Relaxed structures from a DFT study of P on Al's site in AlN (P63mc)

They can include metastable forms and reference structures, such as a clean host or a free molecule. Learned potentials proposed many of the starting structures, and made any amorphous part.

A periodic cell (Al31N32P, charge +2), relaxed in r2SCAN:
64
Lattice="7.7677 2.6908 -4.9791 -1.5535 8.0724 -4.9791 7.7677 2.6908 4.9791" pbc="T T T"
N 7.757 9.869 -8.053
N 4.661 9.863 -8.047
Al 6.215 8.958 -7.453
N 4.653 6.282 -5.567
N 6.221 8.938 -5.551
N 9.3 8.949 -5.557
N 3.076 8.973 -5.558
N 10.881 11.688 -5.557
N 7.771 6.086 -5.506
Al 4.652 4.523 -4.953
P 7.767 4.484 -4.959
Al 3.096 7.182 -4.962
Al 6.177 7.162 -4.954
Al 9.357 7.173 -4.952
Al 4.655 9.859 -4.976
Al 7.76 9.866 -4.967
Al 10.869 9.869 -4.975
Al 12.447 12.525 -4.951
N 7.766 4.486 -3.262
N 1.541 4.479 -3.061
N 4.663 4.488 -3.074
N 10.867 4.491 -3.074
N 3.102 7.178 -3.061
N 6.213 7.171 -3.074
N 9.324 7.177 -3.069
N 12.442 7.168 -3.058
N 4.659 9.879 -3.062
N 7.76 9.881 -3.055
N 10.872 9.867 -3.076
N 13.995 9.856 -3.058
Al 3.105 3.59 -2.486
Al 6.183 3.568 -2.494
Al 9.352 3.569 -2.493
Al 1.549 6.276 -2.482
Al 4.653 6.282 -2.468
Al 7.77 6.316 -2.494
Al 10.884 6.282 -2.474
Al 3.107 8.973 -2.482
Al 6.21 8.968 -2.485
Al 9.321 8.982 -2.484
Al 12.422 8.972 -2.492
Al 10.864 11.652 -2.484
N 3.112 3.593 -0.585
N 6.232 3.586 -0.611
N 9.314 3.591 -0.608
N 4.66 6.278 -0.572
N 7.778 6.263 -0.611
N 10.904 6.287 -0.573
N 6.211 8.961 -0.585
N 9.302 8.994 -0.579
N 1.388 0.993 -0.527
N 14.147 6.372 -0.528
Al 3.115 1.831 0.025
Al 4.673 4.488 0.006
Al 7.771 4.482 -0.006
Al 10.87 4.491 0.012
Al 6.218 7.162 0.006
Al 9.325 7.183 0.003
Al 7.739 9.84 0.025
N 7.766 4.484 1.88
N 10.857 4.482 1.924
Al 6.235 3.597 2.456
Al 9.299 3.599 2.459
Al 7.769 6.254 2.456

A periodic cell (Al31N32P), relaxed in r2SCAN:
64
Lattice="7.7677 2.6908 -4.9791 -1.5535 8.0724 -4.9791 7.7677 2.6908 4.9791" pbc="T T T"
N 4.664 9.898 -8.051
N 7.769 9.893 -8.056
Al 3.11 8.973 -7.457
Al 6.215 8.991 -7.454
N 7.76 6.152 -5.682
N 4.654 6.281 -5.553
N 3.07 8.948 -5.557
N 6.221 8.941 -5.551
N 9.316 8.925 -5.553
N 10.91 11.686 -5.553
P 7.763 4.486 -5.075
Al 4.69 4.499 -4.978
Al 6.215 7.14 -4.978
Al 9.307 7.135 -4.973
Al -0.022 7.195 -4.979
Al 3.102 7.177 -4.952
Al 10.869 9.869 -4.975
Al 12.455 12.589 -4.973
Al 4.634 9.82 -4.943
Al 7.782 9.826 -4.934
N 1.581 4.503 -3.057
N 4.692 4.475 -3.079
N 10.852 4.47 -3.078
N 3.113 7.172 -3.052
N 6.238 7.153 -3.079
N 9.294 7.157 -3.072
N 12.392 7.187 -3.05
N 4.659 9.832 -3.057
N 10.864 9.872 -3.076
N 7.762 9.839 -3.048
N 13.953 9.89 -3.05
Al 3.122 3.597 -2.474
Al 1.551 6.283 -2.473
Al 4.678 6.268 -2.478
Al 10.856 6.266 -2.476
Al 3.102 8.968 -2.473
Al 6.213 8.951 -2.474
Al 9.319 8.964 -2.478
Al 12.414 8.977 -2.474
Al 6.204 3.582 -2.357
Al 9.335 3.579 -2.359
Al 7.767 6.289 -2.356
N 7.77 4.483 -2.23
N 1.439 0.962 -0.698
N 14.087 6.347 -0.704
N 3.081 3.582 -0.579
N 4.66 6.278 -0.577
N 10.901 6.286 -0.573
N 6.205 8.994 -0.578
N 9.32 9.011 -0.578
N 6.093 3.511 -0.459
N 9.449 3.513 -0.46
N 7.772 6.421 -0.458
Al 7.768 4.484 -0.252
Al 3.079 1.802 0
Al 4.616 4.485 0.04
Al 10.916 4.491 0.045
Al 6.191 7.213 0.04
Al 9.347 7.221 0.036
N 7.763 4.487 1.748
N 10.895 4.502 1.931
Al 6.236 3.6 2.332
Al 9.291 3.604 2.342
Al 7.767 6.253 2.333

A periodic cell (Al31N32P, charge -2), relaxed in r2SCAN:
64
Lattice="7.7677 2.6908 -4.9791 -1.5535 8.0724 -4.9791 7.7677 2.6908 4.9791" pbc="T T T"
N 4.656 9.885 -8.06
N 7.77 9.905 -8.068
Al 3.099 8.985 -7.457
Al 6.21 8.998 -7.474
N 7.765 6.301 -5.732
N 4.633 6.276 -5.563
N 6.22 8.941 -5.58
N 9.326 8.893 -5.553
N 3.072 8.967 -5.56
N 10.875 11.587 -5.547
Al 6.217 7.127 -5.011
Al 3.091 7.194 -4.963
Al 4.637 9.824 -4.971
Al 7.791 9.803 -4.959
Al 10.857 9.825 -4.97
Al 12.395 12.593 -5.004
P 8.278 4.768 -4.856
Al 9.326 7.051 -4.942
N 1.56 4.502 -3.083
N 4.68 4.485 -3.099
N 6.248 7.148 -3.099
N 3.112 7.163 -3.065
N 12.38 7.212 -3.108
N 4.677 9.802 -3.11
N 7.767 9.831 -3.078
N 10.865 9.877 -3.068
N 13.94 9.9 -3.076
N 10.913 4.477 -3.029
N 9.318 7.2 -3.032
Al 3.117 3.603 -2.508
Al 1.551 6.271 -2.47
Al 4.681 6.265 -2.503
Al 10.878 6.282 -2.455
Al 3.136 8.963 -2.453
Al 6.215 8.955 -2.495
Al 9.322 8.982 -2.471
Al 12.413 8.971 -2.481
Al 6.208 3.586 -2.425
Al 9.358 3.601 -2.376
Al 7.791 6.298 -2.376
N 7.773 4.487 -2.258
N 1.609 0.895 -0.76
N 13.67 6.111 -0.786
N 3.139 3.614 -0.635
N 4.666 6.283 -0.604
N 10.8 6.288 -0.568
N 6.193 8.997 -0.595
N 9.306 9.015 -0.577
N 6.105 3.51 -0.51
N 9.431 3.502 -0.476
N 7.739 6.411 -0.477
Al 7.754 4.472 -0.255
Al 3.043 1.856 0.03
Al 4.643 4.49 0.005
Al 10.917 4.485 0.009
Al 12.424 7.142 -0.032
Al 6.175 7.224 0.021
Al 9.304 7.225 0.022
Al 7.732 9.912 -0.026
N 7.735 4.47 1.766
N 10.894 4.508 1.889
Al 9.29 3.599 2.339
Al 7.747 6.247 2.348
Al 6.187 3.568 2.427

A periodic cell (Al31N32P, charge -4), relaxed in r2SCAN:
64
Lattice="7.7677 2.6908 -4.9791 -1.5535 8.0724 -4.9791 7.7677 2.6908 4.9791" pbc="T T T"
N 7.81 9.738 -7.959
N 4.649 9.869 -8.037
Al 6.208 8.947 -7.435
Al 3.079 8.981 -7.447
N 7.698 6.684 -5.792
N 4.61 6.296 -5.556
N 6.138 9.023 -5.562
N 9.388 8.94 -5.525
N 3.073 8.972 -5.547
N 10.925 11.6 -5.525
Al 9.241 7.084 -4.978
Al 3.058 7.193 -4.963
Al 6.196 7.199 -5.009
Al 7.783 9.808 -5.039
Al 4.602 9.862 -4.956
Al 12.459 12.658 -4.978
Al -0.064 7.263 -4.915
Al 10.879 9.852 -4.946
P 8.377 4.122 -4.606
N 7.762 9.806 -3.162
N 1.588 4.463 -3.101
N 4.65 4.478 -3.09
N 3.107 7.166 -3.062
N 6.205 7.17 -3.089
N 9.303 7.168 -3.057
N 12.359 7.233 -3.121
N 4.688 9.831 -3.102
N 13.888 9.881 -3.12
N 10.997 4.496 -2.98
N 10.844 9.872 -3.047
Al 9.329 3.572 -2.557
Al 3.095 3.556 -2.501
Al 4.663 6.266 -2.506
Al 10.881 6.279 -2.455
Al 6.225 8.978 -2.502
Al 9.287 8.97 -2.468
Al 12.395 8.977 -2.473
Al 6.177 3.572 -2.422
Al 1.578 6.206 -2.422
Al 7.754 6.302 -2.421
Al 3.173 8.97 -2.421
N 7.71 4.507 -2.298
N 1.799 0.744 -0.927
N 13.583 6.119 -0.815
N 3.07 3.571 -0.609
N 4.651 6.273 -0.614
N 10.778 6.301 -0.581
N 6.2 8.993 -0.609
N 9.292 8.981 -0.567
N 6.067 3.54 -0.513
N 9.413 3.523 -0.549
N 7.725 6.413 -0.513
Al 7.745 4.487 -0.285
Al 10.923 4.483 -0.06
Al 4.586 4.486 0.001
Al 6.165 7.223 0.001
Al 9.285 7.213 0.024
Al 12.387 7.163 -0.03
Al 2.99 1.789 0.064
N 7.729 4.496 1.761
N 10.914 4.502 1.817
Al 9.302 3.587 2.269
Al 6.177 3.598 2.427
Al 7.731 6.288 2.428

A periodic cell (Al31N32P, charge -3, atomic moments summing to 0.6 μB), relaxed in r2SCAN:
64
Lattice="7.7677 2.6908 -4.9791 -1.5535 8.0724 -4.9791 7.7677 2.6908 4.9791" pbc="T T T"
N 7.8 9.827 -8.017
N 4.656 9.887 -8.045
Al 3.096 8.987 -7.458
Al 6.211 8.983 -7.455
N 7.715 6.495 -5.707
N 4.624 6.297 -5.556
N 3.095 8.973 -5.558
N 6.18 8.997 -5.573
N 9.357 8.933 -5.545
N 10.911 11.609 -5.534
Al 9.264 7.083 -4.97
Al -0.032 7.202 -4.966
Al 3.079 7.196 -4.967
Al 6.208 7.177 -4.998
Al 7.785 9.823 -5.013
Al 4.631 9.856 -4.962
Al 10.869 9.851 -4.958
Al 12.444 12.648 -4.984
P 8.422 4.178 -4.655
N 1.569 4.487 -3.079
N 4.653 4.49 -3.087
N 3.112 7.174 -3.066
N 6.211 7.18 -3.083
N 9.308 7.173 -3.056
N 12.372 7.232 -3.11
N 4.686 9.836 -3.101
N 7.77 9.816 -3.136
N 10.857 9.878 -3.058
N 13.924 9.896 -3.09
N 10.971 4.495 -3.001
Al 3.099 3.58 -2.499
Al 9.326 3.619 -2.498
Al 4.668 6.275 -2.497
Al 10.882 6.288 -2.457
Al 6.221 8.98 -2.499
Al 9.309 8.969 -2.48
Al 12.409 8.985 -2.472
Al 6.178 3.586 -2.417
Al 1.572 6.25 -2.449
Al 7.757 6.328 -2.398
Al 3.164 8.973 -2.434
N 7.711 4.53 -2.315
N 1.801 0.756 -0.876
N 13.64 6.148 -0.787
N 3.091 3.588 -0.611
N 4.655 6.282 -0.603
N 10.794 6.3 -0.577
N 6.2 8.995 -0.603
N 9.314 8.979 -0.579
N 6.088 3.54 -0.509
N 9.408 3.535 -0.537
N 7.732 6.418 -0.496
Al 7.743 4.498 -0.263
Al 3.053 1.817 0.047
Al 4.606 4.494 0.007
Al 10.921 4.491 -0.038
Al 6.17 7.224 0.019
Al 9.297 7.211 0.033
Al 12.399 7.168 -0.026
N 7.745 4.49 1.778
N 10.911 4.511 1.841
Al 9.316 3.587 2.289
Al 6.187 3.599 2.433
Al 7.742 6.267 2.446

A periodic cell (Al31N32P, charge -1, atomic moments summing to 0.5 μB), relaxed in r2SCAN:
64
Lattice="7.7677 2.6908 -4.9791 -1.5535 8.0724 -4.9791 7.7677 2.6908 4.9791" pbc="T T T"
N 4.653 9.877 -8.056
N 7.764 9.901 -8.073
Al 3.102 8.973 -7.464
Al 6.207 8.992 -7.471
N 7.783 6.261 -5.729
N 4.645 6.274 -5.564
N 6.22 8.942 -5.571
N 9.323 8.924 -5.565
N 3.079 8.951 -5.564
N 10.884 11.636 -5.558
Al 6.215 7.134 -5.005
Al 9.328 7.125 -4.966
Al 3.1 7.178 -4.965
Al 4.637 9.823 -4.955
Al 7.782 9.818 -4.957
Al 10.865 9.853 -4.979
Al 12.418 12.598 -4.993
P 8.167 4.716 -4.94
N 1.567 4.503 -3.082
N 4.671 4.477 -3.087
N 10.879 4.472 -3.061
N 6.24 7.146 -3.098
N 3.111 7.165 -3.067
N 9.303 7.179 -3.06
N 12.388 7.192 -3.076
N 4.662 9.819 -3.081
N 7.762 9.833 -3.073
N 10.863 9.869 -3.078
N 13.945 9.893 -3.072
Al 3.112 3.599 -2.495
Al 1.548 6.279 -2.485
Al 4.675 6.26 -2.496
Al 10.862 6.274 -2.473
Al 3.115 8.96 -2.469
Al 6.21 8.951 -2.49
Al 9.318 8.973 -2.481
Al 12.413 8.969 -2.482
Al 6.183 3.568 -2.396
Al 9.337 3.591 -2.379
Al 7.774 6.285 -2.379
N 7.747 4.471 -2.276
N 1.556 0.932 -0.746
N 13.867 6.22 -0.699
N 3.109 3.599 -0.606
N 4.662 6.279 -0.595
N 10.845 6.284 -0.58
N 6.198 8.993 -0.593
N 9.311 9.01 -0.586
N 6.091 3.505 -0.495
N 9.424 3.514 -0.479
N 7.753 6.403 -0.48
Al 7.744 4.47 -0.256
Al 3.092 1.827 0.01
Al 4.633 4.487 0.025
Al 10.909 4.488 0.018
Al 6.182 7.217 0.022
Al 9.324 7.218 0.018
Al 12.447 7.153 -0.019
Al 7.738 9.896 -0.025
N 7.739 4.473 1.759
N 10.89 4.503 1.902
Al 9.287 3.6 2.325
Al 7.755 6.25 2.322
Al 6.213 3.583 2.436

A periodic cell (Al31N32P, charge +1, atomic moments summing to 0.7 μB), relaxed in r2SCAN:
64
Lattice="7.7677 2.6908 -4.9791 -1.5535 8.0724 -4.9791 7.7677 2.6908 4.9791" pbc="T T T"
N 4.665 9.853 -8.062
N 7.761 9.878 -8.049
Al 6.215 8.958 -7.461
N 4.656 6.268 -5.567
N 6.235 8.93 -5.565
N 3.101 8.969 -5.574
N 9.306 8.957 -5.56
N 10.833 11.619 -5.565
N 7.847 6.182 -5.49
Al -0.039 7.175 -4.95
Al 3.101 7.178 -4.97
Al 6.192 7.151 -4.957
Al 4.673 9.855 -5.005
Al 7.762 9.863 -4.964
Al 10.863 9.851 -4.969
Al 12.38 12.512 -4.983
P 7.865 4.545 -4.935
Al 9.385 7.201 -4.942
N 7.834 4.525 -3.209
N 1.533 4.478 -3.057
N 4.656 4.491 -3.085
N 10.888 4.495 -3.069
N 3.099 7.17 -3.076
N 6.221 7.168 -3.076
N 9.331 7.194 -3.063
N 12.414 7.178 -3.111
N 4.658 9.845 -3.116
N 7.761 9.884 -3.05
N 10.874 9.865 -3.07
N 13.992 9.853 -3.056
Al 3.107 3.591 -2.489
Al 6.198 3.574 -2.545
Al 9.374 3.579 -2.475
Al 1.55 6.276 -2.48
Al 4.654 6.28 -2.485
Al 7.782 6.332 -2.473
Al 10.882 6.288 -2.466
Al 3.116 8.961 -2.48
Al 6.201 8.972 -2.488
Al 9.322 8.989 -2.469
Al 12.424 8.957 -2.489
Al 10.869 11.657 -2.491
N 13.745 6.137 -0.664
N 3.124 3.598 -0.591
N 6.238 3.586 -0.645
N 9.302 3.585 -0.594
N 4.657 6.283 -0.59
N 7.75 6.268 -0.592
N 10.811 6.285 -0.575
N 6.201 8.971 -0.586
N 9.289 9.002 -0.572
N 1.503 1.015 -0.511
Al 3.166 1.839 0.032
Al 4.684 4.492 -0.021
Al 7.758 4.478 0.007
Al 10.861 4.487 0.003
Al 6.201 7.174 0.009
Al 9.287 7.189 0.015
Al 12.372 7.161 -0.003
N 7.739 4.47 1.909
N 10.856 4.483 1.915
Al 6.168 3.556 2.478
Al 9.295 3.607 2.478
Al 7.766 6.249 2.48

A periodic cell (Al77N78P, charge +2), relaxed in r2SCAN:
156
Lattice="10.8748 2.6908 4.9791 6.2141 5.3816 -9.9581 -1.5535 8.0724 9.9581" pbc="T T T"
Al 7.801 6.257 -7.475
N 4.679 6.286 -5.595
N 7.756 6.285 -5.597
N 10.877 6.283 -5.565
Al 4.666 4.485 -4.977
Al 6.218 7.173 -4.96
Al 9.321 7.176 -4.973
Al 12.43 7.178 -4.968
N 4.661 4.486 -3.08
N 7.769 4.486 -3.078
N 6.216 7.174 -3.073
N 9.317 7.175 -3.077
N 12.431 7.178 -3.073
N 15.54 7.179 -3.081
N 7.765 9.867 -3.077
N 10.879 9.866 -3.076
N 13.989 9.869 -3.08
Al 3.113 3.591 -2.493
Al 6.216 3.588 -2.486
Al 4.662 6.277 -2.48
Al 7.77 6.276 -2.477
Al 10.873 6.281 -2.489
Al 13.975 6.273 -2.48
Al 15.502 8.95 -2.493
Al 6.216 8.968 -2.481
Al 9.321 8.97 -2.486
Al 12.422 8.967 -2.48
N 3.108 3.589 -0.59
N 6.213 3.585 -0.583
N 4.656 6.279 -0.582
N 7.769 6.278 -0.575
N 10.875 6.285 -0.586
N 13.984 6.281 -0.58
N 6.213 8.972 -0.584
N 9.318 8.976 -0.583
N 12.434 8.971 -0.583
N 4.657 11.657 -0.592
N 7.746 11.69 -0.585
N 10.869 11.664 -0.583
N 13.981 11.659 -0.584
N 1.381 0.995 -0.537
Al 3.118 1.829 0.019
Al 1.589 4.476 0.019
Al 4.672 4.49 0.004
Al 7.767 4.482 0.001
Al 10.875 4.484 -0.038
Al 3.099 7.17 0.002
Al 6.212 7.176 0.004
Al 9.321 7.181 0.002
Al 12.428 7.177 0.002
Al 4.656 9.851 0.003
Al 7.764 9.873 0.004
Al 10.875 9.87 0.005
Al 13.986 9.867 0.004
Al 6.186 12.526 0.019
Al 9.318 12.557 0.009
Al 12.424 12.556 0.009
N -0.001 1.794 1.704
N 3.1 1.797 1.898
N 1.555 4.477 1.897
N 4.665 4.484 1.903
N 7.78 4.482 1.92
N 10.873 4.485 1.868
N 3.103 7.172 1.901
N 6.213 7.175 1.904
N 9.328 7.168 1.92
N 12.419 7.165 1.92
N 4.658 9.864 1.9
N 7.766 9.865 1.904
N 10.875 9.865 1.906
N 13.984 9.859 1.902
N 6.207 12.558 1.898
N 9.317 12.559 1.906
N 12.429 12.559 1.909
N 15.539 12.553 1.899
Al 9.342 3.599 2.438
Al 10.873 6.255 2.436
Al 3.119 3.594 2.503
Al 6.217 3.586 2.491
Al 1.554 6.285 2.499
Al 4.659 6.281 2.497
Al 7.76 6.283 2.488
Al 3.105 8.966 2.497
Al 6.211 8.968 2.496
Al 9.323 8.971 2.489
Al 12.426 8.969 2.488
Al 4.659 11.646 2.504
Al 7.774 11.653 2.497
Al 10.874 11.66 2.492
Al 13.981 11.656 2.49
Al 9.328 14.348 2.495
Al 12.425 14.353 2.488
N 0.004 3.567 4.363
N 3.116 3.586 4.393
N 6.251 3.589 4.394
N 9.493 3.687 4.443
N 10.873 6.079 4.443
N 1.551 6.271 4.396
N 4.662 6.275 4.395
N 7.767 6.279 4.39
N 9.337 8.938 4.393
N 12.41 8.937 4.393
N 3.106 8.967 4.398
N 6.217 8.97 4.396
N 4.662 11.659 4.393
N 7.77 11.658 4.394
N 10.877 11.661 4.394
N 13.974 11.656 4.391
N 12.445 14.382 4.392
Al 1.559 4.48 4.983
Al 4.67 4.485 4.985
Al 7.756 4.52 5
P 10.875 4.483 4.992
Al 3.107 7.172 4.984
Al 6.203 7.182 4.985
Al 9.283 7.169 5
Al 1.556 9.864 4.981
Al 4.66 9.863 4.986
Al 7.771 9.86 4.983
Al 10.874 9.867 4.987
Al 6.214 12.554 4.983
Al 9.323 12.558 4.987
Al 12.428 12.563 4.981
Al 14.005 15.219 4.999
N -0.004 7.187 6.899
N 3.104 7.175 6.884
N 6.214 7.174 6.883
N 9.322 7.168 6.878
N 1.541 9.863 6.899
N 4.657 9.865 6.887
N 7.769 9.861 6.882
N 10.875 9.863 6.884
N 9.323 12.557 6.888
N 12.431 12.561 6.88
Al -0.022 8.982 7.415
Al 1.554 6.279 7.469
Al 4.658 6.279 7.475
Al 7.758 6.284 7.485
Al 10.876 6.317 7.464
Al 3.105 8.966 7.469
Al 6.212 8.969 7.476
Al 9.32 8.977 7.478
Al 7.767 11.657 7.468
Al 10.879 11.66 7.468
N 3.068 8.97 9.373
N 6.207 8.968 9.377
N 9.321 8.964 9.378
N 7.763 11.655 9.372
N 10.88 11.657 9.371
Al 9.322 7.169 9.959
Al 4.651 9.863 9.959
Al 7.763 9.862 9.959
Al 10.876 9.864 9.96
N 4.657 9.869 11.86
N 7.769 9.878 11.877
Al 9.32 8.96 12.442

A periodic cell (Al77N78P), relaxed in r2SCAN:
156
Lattice="10.8748 2.6908 4.9791 6.2141 5.3816 -9.9581 -1.5535 8.0724 9.9581" pbc="T T T"
Al 7.782 6.268 -7.334
N 6.22 7.171 -7.211
N 10.91 6.283 -5.573
N 4.544 6.21 -5.446
N 7.892 6.206 -5.442
Al 6.217 7.172 -5.203
Al 12.452 7.184 -4.988
Al 4.645 4.451 -4.943
Al 9.364 7.176 -4.939
N 6.21 7.175 -3.152
N 4.656 4.452 -3.054
N 7.767 4.45 -3.056
N 9.347 7.192 -3.053
N 12.444 7.181 -3.09
N 15.545 7.207 -3.093
N 7.792 9.885 -3.051
N 10.894 9.872 -3.095
N 14.017 9.855 -3.096
Al 7.753 6.285 -2.559
Al 3.098 3.577 -2.5
Al 6.211 3.568 -2.487
Al 4.671 6.282 -2.547
Al 10.889 6.283 -2.501
Al 13.996 6.286 -2.502
Al 6.213 8.954 -2.549
Al 9.338 8.982 -2.486
Al 12.443 8.976 -2.499
Al 15.529 8.964 -2.361
N 1.431 0.965 -0.691
N 3.087 3.576 -0.599
N 6.198 3.576 -0.593
N 4.654 6.273 -0.622
N 7.756 6.283 -0.636
N 10.879 6.286 -0.608
N 13.978 6.257 -0.608
N 6.206 8.974 -0.623
N 9.31 8.989 -0.592
N 12.404 8.98 -0.601
N 4.66 11.677 -0.6
N 7.739 11.7 -0.592
N 10.862 11.668 -0.597
N 13.98 11.658 -0.586
Al 7.752 4.494 -0.05
Al 10.876 4.48 -0.081
Al 9.305 7.181 -0.052
Al 3.073 1.804 0.003
Al 1.544 4.447 0
Al 4.649 4.486 -0.021
Al 3.101 7.159 -0.026
Al 6.206 7.178 -0.039
Al 12.439 7.182 -0.031
Al 4.66 9.867 -0.022
Al 7.747 9.879 -0.025
Al 10.862 9.872 -0.006
Al 13.945 9.865 0.042
Al 6.184 12.579 0.004
Al 9.309 12.563 -0.001
N 10.872 4.482 1.798
N 3.08 1.78 1.893
N 1.53 4.46 1.889
N 4.647 4.477 1.886
N 7.759 4.49 1.857
N 3.104 7.168 1.876
N 6.208 7.176 1.873
N 9.311 7.174 1.855
N 12.429 7.173 1.871
N 4.662 9.88 1.882
N 7.76 9.871 1.881
N 10.867 9.866 1.895
N 13.951 9.876 1.932
N 6.211 12.586 1.893
N 9.315 12.559 1.897
N 12.416 12.564 1.896
N 15.508 12.571 1.927
Al 9.327 3.599 2.365
Al 10.868 6.262 2.363
Al 3.093 3.577 2.491
Al 6.213 3.59 2.462
Al 1.556 6.266 2.475
Al 4.658 6.276 2.468
Al 7.761 6.28 2.453
Al 3.112 8.967 2.464
Al 6.209 8.97 2.469
Al 9.314 8.962 2.461
Al 12.414 8.959 2.487
Al 4.662 11.676 2.49
Al 7.761 11.661 2.483
Al 10.868 11.66 2.484
Al 13.967 11.665 2.499
Al 9.314 14.353 2.487
Al 12.426 14.359 2.472
N 9.435 3.656 4.278
N 10.871 6.141 4.278
N 3.121 3.586 4.392
N 6.258 3.594 4.369
N 1.575 6.29 4.373
N 4.673 6.276 4.371
N 7.778 6.271 4.361
N 9.34 8.925 4.368
N 12.406 8.927 4.386
N 3.118 8.966 4.366
N 6.22 8.958 4.372
N 7.786 11.625 4.383
N 4.665 11.658 4.39
N 10.88 11.658 4.384
N 13.972 11.658 4.393
N 12.459 14.381 4.375
N 0.004 3.72 4.513
P 10.867 4.487 4.916
Al 1.558 9.853 4.944
Al 1.578 4.513 5.017
Al 4.682 4.485 4.964
Al 7.799 4.499 4.971
Al 9.325 7.138 4.969
Al 3.12 7.178 4.962
Al 6.223 7.168 4.965
Al 7.782 9.836 4.962
Al 4.667 9.86 4.964
Al 10.873 9.856 4.967
Al 6.237 12.518 5.016
Al 9.322 12.556 4.969
Al 12.433 12.57 4.968
Al 14.01 15.27 4.977
N -0.004 7.17 6.848
N 1.551 9.86 6.848
N 9.348 7.147 6.86
N 3.112 7.176 6.866
N 6.231 7.162 6.867
N 4.66 9.849 6.867
N 7.775 9.846 6.861
N 10.876 9.857 6.864
N 9.325 12.555 6.871
N 12.434 12.565 6.862
Al -0.018 8.974 7.353
Al 10.884 11.654 7.442
Al 1.552 6.292 7.464
Al 4.667 6.28 7.458
Al 7.788 6.265 7.471
Al 9.327 8.95 7.453
Al 3.1 8.966 7.452
Al 6.216 8.957 7.452
Al 7.771 11.643 7.453
Al 10.877 6.285 7.598
N 9.303 8.976 9.348
N 10.881 11.644 9.338
N 7.757 11.655 9.346
N 3.061 8.973 9.358
N 6.194 8.965 9.353
Al 10.875 9.847 9.923
Al 4.639 9.861 9.947
Al 7.754 9.863 9.926
Al 6.207 7.174 9.952
Al 9.303 7.201 9.997
N 4.651 9.865 11.845
N 7.762 9.867 11.827
Al 9.315 8.977 12.437

A periodic cell (Al77N78P, charge -2), relaxed in r2SCAN:
156
Lattice="10.8748 2.6908 4.9791 6.2141 5.3816 -9.9581 -1.5535 8.0724 9.9581" pbc="T T T"
Al 7.799 6.289 -7.35
N 6.211 7.168 -7.235
N 10.904 6.262 -5.552
N 7.878 6.21 -5.45
Al 6.202 7.168 -5.219
Al 4.645 4.456 -4.968
Al 12.452 7.175 -4.99
Al 9.36 7.172 -4.947
N 6.207 7.176 -3.163
N 7.769 4.45 -3.067
N 4.67 4.46 -3.084
N 9.342 7.19 -3.056
N 12.436 7.175 -3.083
N 15.536 7.179 -3.084
N 10.87 9.881 -3.072
N 13.985 9.858 -3.086
N 7.779 9.887 -3.05
Al 7.747 6.284 -2.566
Al 3.111 3.584 -2.51
Al 6.21 3.571 -2.489
Al 4.674 6.279 -2.549
Al 10.883 6.275 -2.502
Al 13.991 6.274 -2.511
Al 6.206 8.952 -2.546
Al 9.323 8.981 -2.482
Al 12.43 8.975 -2.502
Al 15.52 8.96 -2.422
N 1.605 0.894 -0.732
N 3.168 3.619 -0.635
N 6.221 3.577 -0.601
N 4.675 6.281 -0.623
N 7.76 6.286 -0.649
N 10.873 6.275 -0.609
N 13.974 6.254 -0.617
N 6.208 8.973 -0.62
N 9.308 8.985 -0.589
N 12.394 8.976 -0.603
N 4.648 11.664 -0.595
N 7.744 11.688 -0.583
N 10.856 11.67 -0.582
N 13.972 11.658 -0.587
N 15.413 8.903 -0.499
Al 3.034 1.866 0.046
Al 1.577 4.369 0.041
Al 4.683 4.495 -0.016
Al 7.763 4.495 -0.045
Al 10.862 4.472 -0.041
Al 3.11 7.144 -0.018
Al 6.216 7.18 -0.034
Al 9.305 7.177 -0.05
Al 12.435 7.177 -0.035
Al 4.656 9.868 -0.022
Al 7.748 9.881 -0.02
Al 10.859 9.87 0.002
Al 13.942 9.858 0.03
Al 6.173 12.597 -0.016
Al 9.301 12.586 0.008
Al 12.418 12.558 0.003
N 7.744 4.504 1.83
N 10.849 4.465 1.835
N 9.302 7.175 1.845
N 1.561 4.504 1.948
N 4.66 4.484 1.893
N 3.118 7.176 1.887
N 6.211 7.179 1.877
N 12.435 7.164 1.85
N 4.667 9.877 1.885
N 7.761 9.869 1.887
N 10.871 9.85 1.902
N 13.951 9.864 1.924
N 6.214 12.593 1.89
N 9.324 12.552 1.909
N 12.417 12.551 1.9
N 15.506 12.562 1.926
N 3.139 1.786 1.954
Al 10.862 6.259 2.384
Al 3.107 3.586 2.516
Al 6.228 3.593 2.497
Al 9.279 3.564 2.468
Al 1.567 6.286 2.492
Al 4.664 6.274 2.48
Al 7.765 6.266 2.463
Al 12.421 8.934 2.509
Al 3.118 8.968 2.47
Al 6.21 8.967 2.474
Al 9.313 8.952 2.47
Al 10.873 11.645 2.492
Al 4.661 11.682 2.476
Al 7.759 11.665 2.478
Al 13.966 11.653 2.503
Al 9.344 14.349 2.509
Al 12.443 14.355 2.505
N 9.02 3.412 4.223
N 10.895 6.311 4.238
N 3.089 3.591 4.416
N 6.145 3.59 4.395
N 1.569 6.305 4.392
N 4.652 6.285 4.386
N 7.756 6.259 4.368
N 9.324 8.918 4.374
N 12.436 8.914 4.406
N 3.115 8.971 4.369
N 6.212 8.955 4.377
N 7.778 11.621 4.381
N 10.867 11.612 4.391
N 13.977 11.638 4.398
N 4.667 11.653 4.381
N 12.41 14.277 4.398
N -0.01 3.713 4.504
Al 9.331 7.105 4.949
Al 1.551 9.856 4.946
Al 7.764 4.442 4.954
Al 1.556 4.518 5.016
Al 4.638 4.491 4.987
Al 3.11 7.191 4.984
Al 6.219 7.159 4.97
Al 7.779 9.83 4.96
Al 10.883 9.812 4.97
Al 4.662 9.861 4.969
Al 6.233 12.52 5.005
Al 9.325 12.538 4.97
Al 12.418 12.517 4.98
Al 13.951 15.264 4.959
P 11.378 4.77 5.127
N -0.008 7.157 6.842
N 1.551 9.866 6.832
N 9.35 7.138 6.855
N 3.106 7.189 6.887
N 6.223 7.163 6.873
N 7.771 9.841 6.859
N 4.655 9.851 6.869
N 10.875 9.851 6.871
N 9.322 12.546 6.87
N 12.427 12.54 6.877
Al 9.326 8.937 7.444
Al -0.02 8.966 7.374
Al 1.544 6.295 7.476
Al 4.659 6.287 7.476
Al 7.785 6.257 7.464
Al 3.086 8.984 7.489
Al 6.209 8.957 7.457
Al 7.769 11.639 7.452
Al 10.874 11.644 7.452
Al 10.898 6.291 7.584
N 9.303 8.97 9.335
N 10.869 11.645 9.347
N 7.761 11.651 9.336
N 3.08 8.998 9.39
N 6.197 8.963 9.351
Al 10.863 9.848 9.931
Al 7.756 9.859 9.929
Al 9.295 7.199 9.994
Al 4.649 9.867 9.967
N 7.769 9.834 11.798
N 4.676 9.866 11.866
Al 9.306 8.978 12.445
